Computed properties of VPt2Al (Fm-3m)

VPt2Al was built from VNi2Al (Fm-3m) by replacing Ni by Pt.

r2SCAN: meta-GGA DFT (our DFT code), gave the structure
HSE06: hybrid DFT (our DFT code), relaxed for itself
PBEsol: plane-wave DFT (our DFT code), relaxed for itself
SevenNet-0: machine-learned potential, relaxed for itself

Computing times, on virtual CPUs of a shared AMD EPYC server
Method | k-points | One run
r2SCAN (our DFT code) | 11×11×11 | 33 s on 1 CPU
r2SCAN (VASP) | 11×11×11 | not given
PBEsol (our DFT code) | 11×11×11 | 18 s on 1 CPU
SCAN+rVV10 (VASP) | 11×11×11 | not given
r2SCAN+rVV10 (our DFT code) | 11×11×11 | 18 s on 1 CPU
HSE06 (our DFT code) | 9×9×9 | 29 s on 8 CPUs
SevenNet-0 | n/a | under 1 s on 1 CPU
PBEsol+DMFT (w2dynamics) | 16×16×16 | not given
One run is the wall time to compute the 4-atom cell from scratch, at fixed geometry with those k-points, plus any analysis of its bands, orbitals and charges, which differs between methods. DMFT's k-points and times are for primitive cells, which can have fewer atoms, and one run covers its bands and all the iterations of its loop.

A machine-learned potential finds that this structure, once disturbed, distorts and gains at least 103 meV per atom. r2SCAN tends to overstate a metal's moments. The Fermi velocity is from interpolated bands, which at times puts it 10 to 20% too low. HSE06 tends to make a metal's bands too wide and its moments too large, so a GGA is often nearer to measurement. The density of states is a broadened average over interpolated bands, and can be 20% or more from the value at the Fermi level itself. Bulk VPt2Al was computed with parallel spins. At its relaxed geometry under PBEsol, the lower of two antiparallel starts ends within 15 meV per magnetic atom, so the true order is left open. That test may not hold for r2SCAN, which finds much larger moments.

The crystal is cubic (Fm-3m). Its primitive cell in POSCAR format:
VPt2Al
1.0
0 3.0951 3.0951
3.0951 0 3.0951
3.0951 3.0951 0
Al V Pt
1 1 2
Direct
0.5 0.5 0.5
0 0 0
0.25 0.25 0.25
0.75 0.75 0.75

Property | r2SCAN | HSE06 | PBEsol | SevenNet-0
Formation energy (eV/atom) | −0.719 | −0.930 | −0.581 | −0.645
Spin moment per atom (μB) | 0.59 | 0.59 | 0.45 | n/a
Volume per atom (Å³) | 14.83 | 14.88 | 14.52 | 15.04
Density of states at E_F (states/eV per atom) | 0.63 | 0.42 | 1.18 | n/a
Highest phonon at Γ (cm⁻¹) | 263 | 267 | 271 | 156
Mean Fermi velocity (10⁵ m/s) | 4.8 | n/a | 2.6 | n/a

It has no band gap in r2SCAN, and the states at the Fermi level are mainly V d and Pt d. It has none in HSE06 either. Dynamical mean-field theory (PBEsol+DMFT in w2dynamics; U = 4.9 eV and J = 0.64 eV on V d) describes the paramagnet at 600 K. Such results depend on U and J. The paramagnet is a metal whose carriers scatter strongly off the large moments of V, so no mass enhancement is given. It has unscreened d moments of up to 2.0 μB.

At 0 K, r2SCAN finds no imaginary vibration at the zone centre, though PBEsol finds it unstable against strain.